Relaxed structures: InTeI

One point defect at a time was put into InTeI: In vacancy; In-on-Te antisite; Te-on-I antisite. The perfect cell has 36 atoms. Its lattice was held, and the atoms relaxed.

A neutral In vacancy in InTeI (C2/m), 36-atom cell, spin-polarized, relaxed in r2SCAN+D3(BJ):
35
Lattice="8.1996 6.6028 -0.3078 -8.1996 6.6028 0.3078 1.1783 6.6028 13.0274" pbc="T T T"
In 2.714 8.659 -0.077
In -1.558 8.973 0.434
In 2.904 4.096 0.515
Te 5.33 8.938 1.02
Te -3.277 6.861 1.2
Te -2.628 11.217 1.692
I 0.727 13.273 1.873
I 0.793 8.661 2.03
I 0.756 4.468 2.156
I 3.934 6.74 4.192
I 3.917 11.065 4.168
I -4.204 8.88 4.513
Te 7.462 8.77 4.744
Te -0.756 6.651 5.093
Te -0.68 11.039 5.157
In 1.956 6.636 6.03
In 2.03 11.051 6.102
In -6.233 8.823 6.288
In 7.309 10.992 6.501
In -0.852 8.825 6.932
In -0.854 13.246 6.94
Te 1.873 8.822 7.848
Te 1.875 13.285 7.847
Te -6.38 11.019 8.081
I 5.361 10.99 8.368
I -2.805 8.846 8.774
I -2.823 13.238 8.79
I 0.47 6.696 10.778
I 0.347 15.516 10.881
I 0.44 11.156 10.981
Te 4.07 12.788 11.558
Te -4.489 10.865 11.657
In -1.858 11.076 12.417
In 6.798 13.247 12.403
Te -4.321 14.534 12.982

A neutral In vacancy in InTeI (C2/m), 36-atom cell, spin-polarized, relaxed in rVV10:
35
Lattice="8.1838 6.7262 -0.329 -8.1838 6.7262 0.329 1.1336 6.7262 12.7909" pbc="T T T"
In 2.726 8.841 -0.013
In 2.809 4.11 0.407
In -1.552 9.152 0.416
Te 5.432 9.095 0.989
Te -3.23 6.963 1.233
Te -2.661 11.44 1.656
I 0.647 13.447 2.049
I 0.633 4.57 2.127
I 0.788 8.843 2.144
I 3.958 6.884 3.988
I 3.965 11.269 3.96
I -4.157 9.074 4.355
Te 7.369 8.936 4.601
Te -0.845 6.769 4.972
Te -0.745 11.262 5.031
In 1.935 6.758 5.871
In 2.031 11.271 5.938
In -6.237 9 6.159
In 7.25 11.194 6.4
In -0.881 8.996 6.846
In -0.889 13.501 6.868
Te 1.918 8.996 7.719
Te 1.916 13.543 7.728
Te -6.333 11.235 7.989
I 5.296 11.175 8.352
I -2.855 9.034 8.762
I -2.885 13.521 8.788
I 0.55 6.85 10.521
I 0.488 11.334 10.648
I 0.394 15.775 10.587
Te 3.919 13.084 11.265
Te -4.569 11.106 11.488
In 6.702 13.494 12.061
In -1.844 11.295 12.164
Te -4.451 14.667 12.798

A neutral In-on-Te antisite in InTeI (C2/m), 36-atom cell, relaxed in r2SCAN+D3(BJ):
36
Lattice="8.1996 6.6028 -0.3078 -8.1996 6.6028 0.3078 1.1783 6.6028 13.0274" pbc="T T T"
In 2.729 4.371 0.296
In 2.729 8.834 0.296
In -2.139 6.603 1.226
Te 5.469 8.719 1.155
Te -2.73 11.09 1.463
In -5.042 6.603 1.623
I 0.65 4.491 2.108
I 0.65 8.715 2.108
I 0.545 13.206 2.211
I 3.908 6.603 4.142
I 3.866 10.965 4.127
I -4.334 8.844 4.435
Te 7.373 8.811 4.869
Te -0.867 6.603 5.163
Te -0.827 10.997 5.177
In 1.899 6.603 5.944
In 1.906 10.993 6.007
In -6.294 8.815 6.315
In 7.295 10.996 6.673
In -0.905 8.813 6.981
In -0.886 13.206 6.974
Te 1.85 8.77 7.777
Te 1.87 13.206 7.78
Te -6.349 11.039 8.084
I 5.315 10.986 8.506
I -2.884 8.822 8.814
I -2.817 13.206 8.852
I 0.556 10.848 10.715
I 0.556 15.563 10.715
I 0.444 6.603 10.8
Te 3.91 13.206 11.546
Te 4.041 8.581 11.882
Te -4.158 11.227 12.19
In 6.664 13.206 12.309
In -1.39 10.851 12.616
In -1.39 15.56 12.616

A neutral In-on-Te antisite in InTeI (C2/m), 36-atom cell, relaxed in rVV10:
36
Lattice="8.1838 6.7262 -0.329 -8.1838 6.7262 0.329 1.1336 6.7262 12.7909" pbc="T T T"
In 2.673 4.435 0.26
In 2.673 9.017 0.26
In -1.792 6.726 1.135
Te 5.473 8.903 1.107
Te -2.711 11.275 1.436
In -4.909 6.726 1.745
I 0.577 4.582 2.182
I 0.577 8.87 2.182
I 0.492 13.452 2.245
I 3.934 6.726 3.944
I 3.924 11.11 3.97
I -4.26 9.069 4.298
Te 7.309 8.979 4.734
Te -0.948 6.726 5.078
Te -0.875 11.2 5.063
In 1.897 6.726 5.817
In 1.912 11.188 5.889
In -6.272 8.991 6.218
In 7.253 11.192 6.589
In -0.931 8.986 6.918
In -0.896 13.452 6.892
Te 1.888 8.929 7.697
Te 1.924 13.452 7.673
Te -6.296 11.25 8.026
I 5.245 11.151 8.489
I -2.939 9.027 8.818
I -2.876 13.452 8.815
I 0.565 11.086 10.435
I 0.565 15.819 10.435
I 0.456 6.726 10.512
Te 3.777 13.452 11.269
Te 3.836 8.718 11.598
Te -4.348 11.46 11.927
In 6.592 13.452 12.021
In -1.542 11.067 12.282
In -1.542 15.838 12.282

A neutral Te-on-I antisite in InTeI (C2/m), 36-atom cell, spin-polarized, relaxed in r2SCAN+D3(BJ):
36
Lattice="8.1996 6.6028 -0.3078 -8.1996 6.6028 0.3078 1.1783 6.6028 13.0274" pbc="T T T"
In 2.694 4.409 0.317
In 2.694 8.797 0.317
In -5.498 6.603 0.623
Te 5.428 8.807 1.17
Te -2.768 6.603 1.478
Te -2.771 11.002 1.478
I 0.703 4.395 2.142
I 0.703 8.811 2.142
I 0.706 13.206 2.129
I 3.959 6.603 4.167
I 3.981 11.002 4.208
I -4.218 8.807 4.516
Te 7.465 8.752 4.9
Te -0.738 6.603 5.19
Te -0.735 11.056 5.208
In 2.017 6.603 6.039
In 1.995 11.03 6.04
In -6.205 8.779 6.348
In 7.39 10.984 6.643
In -0.81 8.824 6.951
In -0.866 13.206 7.108
Te 1.915 8.807 7.823
Te 1.939 13.206 7.85
Te -6.284 11.001 8.131
I 5.413 10.84 8.493
I -2.786 8.969 8.801
Te -2.903 13.206 8.912
I 0.447 6.603 10.847
I 0.482 11.01 10.877
I 0.482 15.401 10.877
Te 3.962 8.804 11.548
Te 3.966 13.206 11.541
Te -4.238 11.005 11.856
In 6.696 13.206 12.407
In -1.503 11.008 12.707
In -1.503 15.403 12.707

A neutral Te-on-I antisite in InTeI (C2/m), 36-atom cell, spin-polarized, relaxed in rVV10:
36
Lattice="8.1838 6.7262 -0.329 -8.1838 6.7262 0.329 1.1336 6.7262 12.7909" pbc="T T T"
In 2.694 4.487 0.368
In 2.694 8.965 0.368
In -5.486 6.726 0.674
Te 5.504 8.972 1.143
Te -2.683 6.726 1.466
Te -2.679 11.207 1.472
I 0.646 4.464 2.231
I 0.646 8.989 2.231
I 0.657 13.452 2.205
I 3.999 6.726 3.938
I 3.999 11.212 3.994
I -4.185 8.967 4.323
Te 7.329 8.905 4.809
Te -0.84 6.726 5.071
Te -0.855 11.273 5.138
In 1.984 6.726 5.827
In 1.955 11.244 5.86
In -6.229 8.934 6.189
In 7.351 11.202 6.561
In -0.833 8.977 6.89
In -0.93 13.452 7.12
Te 1.98 8.962 7.665
Te 1.967 13.452 7.718
Te -6.204 11.217 7.994
I 5.325 11.13 8.454
I -2.859 9.048 8.783
Te -3.041 13.452 8.922
I 0.482 6.726 10.536
I 0.506 11.207 10.543
I 0.506 15.698 10.543
Te 3.864 8.968 11.3
Te 3.846 13.452 11.318
Te -4.32 11.21 11.629
In 6.653 13.452 12.102
In -1.518 11.212 12.426
In -1.518 15.692 12.426
